Relaxed structures: ZrO2

Biaxial strain was applied to ZrO2 in the (010) plane. Positive strain is tensile. The atoms and the rest of the lattice relaxed, so that the only stress is the imposed one.

ZrO2 (P21/c), -1.6% biaxial strain in the (010) plane, relaxed in PBEsol (Quantum ESPRESSO):
{"group": "P2_1/c", "cell": {"a": 5.046, "b": 5.275, "c": 5.211, "beta": 99.61}, "sites": [["O", "4e", 0.0786, 0.1462, 0.8257], ["O", "4e", 0.4449, 0.7401, 0.983], ["Zr", "4e", 0.2784, 0.043, 0.21]]}

ZrO2 (P21/c), -0.8% biaxial strain in the (010) plane, relaxed in PBEsol (Quantum ESPRESSO):
{"group": "P2_1/c", "cell": {"a": 5.087, "b": 5.245, "c": 5.253, "beta": 99.61}, "sites": [["O", "4e", 0.0748, 0.1537, 0.8327], ["O", "4e", 0.4466, 0.7411, 0.9815], ["Zr", "4e", 0.2779, 0.0432, 0.2096]]}

ZrO2 (P21/c), +0.8% biaxial strain in the (010) plane, relaxed in PBEsol (Quantum ESPRESSO):
{"group": "P2_1/c", "cell": {"a": 5.169, "b": 5.177, "c": 5.338, "beta": 99.61}, "sites": [["O", "4e", 0.0652, 0.1736, 0.8501], ["O", "4e", 0.4507, 0.7436, 0.9775], ["Zr", "4e", 0.2763, 0.0432, 0.2094]]}

ZrO2 (P21/c), +1.6% biaxial strain in the (010) plane, relaxed in PBEsol (Quantum ESPRESSO):
{"group": "P2_1/c", "cell": {"a": 5.21, "b": 5.139, "c": 5.38, "beta": 99.61}, "sites": [["O", "4e", 0.0612, 0.1826, 0.8579], ["O", "4e", 0.4529, 0.7448, 0.9751], ["Zr", "4e", 0.2752, 0.043, 0.2095]]}

ZrO2 (P21/c), +1.6% biaxial strain in the (010) plane, other dimensions held, relaxed in PBEsol (Quantum ESPRESSO):
{"group": "P2_1/c", "cell": {"a": 5.21, "b": 5.212, "c": 5.38, "beta": 99.61}, "sites": [["O", "4e", 0.0633, 0.1773, 0.8541], ["O", "4e", 0.4534, 0.7438, 0.9747], ["Zr", "4e", 0.2753, 0.0442, 0.2098]]}
